Relaxed structures: LaInO3

In LaInO3, one La atom in 6 was replaced by Sr, Y or Ba. All runs used one cell of 30 atoms, in which the atoms and the lattice relaxed.

LaInO3 (P63/mmc), relaxed in vdW-DF3-opt2 (Quantum ESPRESSO):
{"group": "P6_3/mmc", "cell": {"a": 3.845, "c": 12.277}, "sites": [["In", "2c", "1/3", "2/3", 0.25], ["La", "2a", 0, 0, 0], ["O", "2b", 0, 0, 0.25], ["O", "4f", "1/3", "2/3", 0.0809]]}

LaInO3 (P63/mmc), relaxed in r2SCAN+D3(BJ)-ATM (our DFT code):
{"group": "P6_3/mmc", "cell": {"a": 3.829, "c": 12.292}, "sites": [["In", "2c", "1/3", "2/3", 0.25], ["La", "2a", 0, 0, 0], ["O", "2b", 0, 0, 0.25], ["O", "4f", "1/3", "2/3", 0.0817]]}

Sr substituting for La in LaInO3 (P63/mmc), 1 in 6, spin-polarized, relaxed in r2SCAN (our DFT code):
{"group": "P-31m", "cell": {"a": 6.642, "c": 12.378}, "sites": [["In", "6k", 0, 0.3328, 0.2516], ["La", "1b", 0, 0, 0.5], ["La", "2c", "1/3", "2/3", 0], ["La", "2d", "1/3", "2/3", 0.5], ["O", "2e", 0, 0, 0.2575], ["O", "4h", "1/3", "2/3", 0.2574], ["O", "6k", 0, 0.3332, 0.419], ["O", "6k", 0, 0.3418, 0.0859], ["Sr", "1a", 0, 0, 0]]}

Sr substituting for La in LaInO3 (P63/mmc), 1 in 6, spin-polarized, relaxed in PBEsol (our DFT code):
{"group": "P-31m", "cell": {"a": 6.615, "c": 12.299}, "sites": [["In", "6k", 0, 0.3328, 0.2517], ["La", "1b", 0, 0, 0.5], ["La", "2c", "1/3", "2/3", 0], ["La", "2d", "1/3", "2/3", 0.5], ["O", "2e", 0, 0, 0.2582], ["O", "4h", "1/3", "2/3", 0.2581], ["O", "6k", 0, 0.3333, 0.4204], ["O", "6k", 0, 0.3425, 0.0847], ["Sr", "1a", 0, 0, 0]]}

Sr substituting for La in LaInO3 (P63/mmc), 1 in 6, spin-polarized, relaxed in r2SCAN+D3(BJ)-ATM (our DFT code):
{"group": "P-31m", "cell": {"a": 6.628, "c": 12.35}, "sites": [["In", "6k", 0, 0.3327, 0.2515], ["La", "1b", 0, 0, 0.5], ["La", "2c", "1/3", "2/3", 0], ["La", "2d", "1/3", "2/3", 0.5], ["O", "2e", 0, 0, 0.2575], ["O", "4h", "1/3", "2/3", 0.2572], ["O", "6k", 0, 0.3333, 0.4191], ["O", "6k", 0, 0.3415, 0.0857], ["Sr", "1a", 0, 0, 0]]}

Sr substituting for La in LaInO3 (P63/mmc), 1 in 6, spin-polarized, relaxed in HSE06 (our DFT code):
{"group": "P-31m", "cell": {"a": 6.623, "c": 12.376}, "sites": [["In", "6k", 0, 0.3323, 0.2517], ["La", "1b", 0, 0, 0.5], ["La", "2c", "1/3", "2/3", 0], ["La", "2d", "1/3", "2/3", 0.5], ["O", "2e", 0, 0, 0.2572], ["O", "4h", "1/3", "2/3", 0.2565], ["O", "6k", 0, 0.3334, 0.4189], ["O", "6k", 0, 0.3423, 0.086], ["Sr", "1a", 0, 0, 0]]}

Y substituting for La in LaInO3 (P63/mmc), 1 in 6, relaxed in r2SCAN (our DFT code):
{"group": "P-31m", "cell": {"a": 6.576, "c": 12.353}, "sites": [["In", "6k", 0, 0.3308, 0.2476], ["La", "1b", 0, 0, 0.5], ["La", "2c", "1/3", "2/3", 0], ["La", "2d", "1/3", "2/3", 0.5], ["O", "2e", 0, 0, 0.257], ["O", "4h", "1/3", "2/3", 0.2424], ["O", "6k", 0, 0.3167, 0.0797], ["O", "6k", 0, 0.3357, 0.4162], ["Y", "1a", 0, 0, 0]]}

Y substituting for La in LaInO3 (P63/mmc), 1 in 6, relaxed in PBEsol (our DFT code):
{"group": "P-31m", "cell": {"a": 6.554, "c": 12.262}, "sites": [["In", "6k", 0, 0.331, 0.2478], ["La", "1b", 0, 0, 0.5], ["La", "2c", "1/3", "2/3", 0], ["La", "2d", "1/3", "2/3", 0.5], ["O", "2e", 0, 0, 0.2577], ["O", "4h", "1/3", "2/3", 0.2421], ["O", "6k", 0, 0.3174, 0.0785], ["O", "6k", 0, 0.3357, 0.4176], ["Y", "1a", 0, 0, 0]]}

Y substituting for La in LaInO3 (P63/mmc), 1 in 6, relaxed in vdW-DF3-opt2 (Quantum ESPRESSO):
{"group": "P-31m", "cell": {"a": 6.589, "c": 12.324}, "sites": [["In", "6k", 0, 0.3308, 0.2477], ["La", "1b", 0, 0, 0.5], ["La", "2c", "1/3", "2/3", 0], ["La", "2d", "1/3", "2/3", 0.5], ["O", "2e", 0, 0, 0.2584], ["O", "4h", "1/3", "2/3", 0.2417], ["O", "6k", 0, 0.3167, 0.0789], ["O", "6k", 0, 0.3359, 0.417], ["Y", "1a", 0, 0, 0]]}

Y substituting for La in LaInO3 (P63/mmc), 1 in 6, relaxed in r2SCAN+D3(BJ)-ATM (our DFT code):
{"group": "P-31m", "cell": {"a": 6.563, "c": 12.326}, "sites": [["In", "6k", 0, 0.3309, 0.2476], ["La", "1b", 0, 0, 0.5], ["La", "2c", "1/3", "2/3", 0], ["La", "2d", "1/3", "2/3", 0.5], ["O", "2e", 0, 0, 0.2569], ["O", "4h", "1/3", "2/3", 0.2424], ["O", "6k", 0, 0.3167, 0.0796], ["O", "6k", 0, 0.3357, 0.4162], ["Y", "1a", 0, 0, 0]]}

Y substituting for La in LaInO3 (P63/mmc), 1 in 6, relaxed in HSE06 (our DFT code):
{"group": "P-31m", "cell": {"a": 6.557, "c": 12.35}, "sites": [["In", "6k", 0, 0.3308, 0.2477], ["La", "1b", 0, 0, 0.5], ["La", "2c", "1/3", "2/3", 0], ["La", "2d", "1/3", "2/3", 0.5], ["O", "2e", 0, 0, 0.2571], ["O", "4h", "1/3", "2/3", 0.2424], ["O", "6k", 0, 0.317, 0.0798], ["O", "6k", 0, 0.3358, 0.4161], ["Y", "1a", 0, 0, 0]]}

Ba substituting for La in LaInO3 (P63/mmc), 1 in 6, spin-polarized, relaxed in r2SCAN (our DFT code):
{"group": "P-31m", "cell": {"a": 6.675, "c": 12.467}, "sites": [["Ba", "1a", 0, 0, 0], ["In", "6k", 0, 0.3346, 0.2545], ["La", "1b", 0, 0, 0.5], ["La", "2c", "1/3", "2/3", 0], ["La", "2d", "1/3", "2/3", 0.5], ["O", "2e", 0, 0, 0.256], ["O", "4h", "1/3", "2/3", 0.2657], ["O", "6k", 0, 0.3318, 0.4206], ["O", "6k", 0, 0.3597, 0.0905]]}

Ba substituting for La in LaInO3 (P63/mmc), 1 in 6, spin-polarized, relaxed in PBEsol (our DFT code):
{"group": "P-31m", "cell": {"a": 6.648, "c": 12.379}, "sites": [["Ba", "1a", 0, 0, 0], ["In", "6k", 0, 0.3345, 0.2545], ["La", "1b", 0, 0, 0.5], ["La", "2c", "1/3", "2/3", 0], ["La", "2d", "1/3", "2/3", 0.5], ["O", "2e", 0, 0, 0.2568], ["O", "4h", "1/3", "2/3", 0.2664], ["O", "6k", 0, 0.3319, 0.422], ["O", "6k", 0, 0.3594, 0.0891]]}

Ba substituting for La in LaInO3 (P63/mmc), 1 in 6, spin-polarized, relaxed in r2SCAN+D3(BJ)-ATM (our DFT code):
{"group": "P-31m", "cell": {"a": 6.66, "c": 12.445}, "sites": [["Ba", "1a", 0, 0, 0], ["In", "6k", 0, 0.3346, 0.2545], ["La", "1b", 0, 0, 0.5], ["La", "2c", "1/3", "2/3", 0], ["La", "2d", "1/3", "2/3", 0.5], ["O", "2e", 0, 0, 0.2559], ["O", "4h", "1/3", "2/3", 0.2657], ["O", "6k", 0, 0.3317, 0.4206], ["O", "6k", 0, 0.3597, 0.0905]]}

Ba substituting for La in LaInO3 (P63/mmc), 1 in 6, spin-polarized, relaxed in HSE06 (our DFT code):
{"group": "P-31m", "cell": {"a": 6.657, "c": 12.462}, "sites": [["Ba", "1a", 0, 0, 0], ["In", "6k", 0, 0.3341, 0.2545], ["La", "1b", 0, 0, 0.5], ["La", "2c", "1/3", "2/3", 0], ["La", "2d", "1/3", "2/3", 0.5], ["O", "2e", 0, 0, 0.2558], ["O", "4h", "1/3", "2/3", 0.2657], ["O", "6k", 0, 0.3317, 0.4204], ["O", "6k", 0, 0.3604, 0.0909]]}
